Relaxed structures: CoNiSi4

One point defect at a time was put into CoNiSi4: Ni-on-Si antisite (4-fold site); Si-on-Ni antisite. The perfect cell has 24 atoms. Its lattice was held, and the atoms relaxed.

A neutral Ni-on-Si antisite (4-fold site) in CoNiSi4 (R-3m), 24-atom cell, relaxed in PBEsol:
{"group": "R3m", "cell": {"a": 7.538, "c": 18.496}, "sites": [["Co", "3a", 0, 0, 0.4963], ["Co", "9b", 0.0011, 0.5005, 0.5001], ["Ni", "3a", 0, 0, 0.0006], ["Ni", "3a", 0, 0, 0.6246], ["Ni", "9b", 0.0097, 0.5049, 0.0008], ["Si", "3a", 0, 0, 0.127], ["Si", "3a", 0, 0, 0.3765], ["Si", "3a", 0, 0, 0.8734], ["Si", "9b", 0.001, 0.5005, 0.6231], ["Si", "9b", 0.0092, 0.5046, 0.3747], ["Si", "9b", 0.167, 0.334, 0.4599], ["Si", "9b", 0.1704, 0.3408, 0.2086]]}

A neutral Si-on-Ni antisite in CoNiSi4 (R-3m), 24-atom cell, relaxed in PBEsol:
{"group": "R-3m", "cell": {"a": 7.538, "c": 18.496}, "sites": [["Co", "3b", 0, 0, 0.5], ["Co", "9d", 0, 0.5, 0.5], ["Ni", "9e", 0, 0.5, 0], ["Si", "3a", 0, 0, 0], ["Si", "6c", 0, 0, 0.1316], ["Si", "6c", 0, 0, 0.378], ["Si", "18h", 0.0035, 0.5018, 0.1273], ["Si", "18h", 0.0142, 0.5071, 0.3784]]}
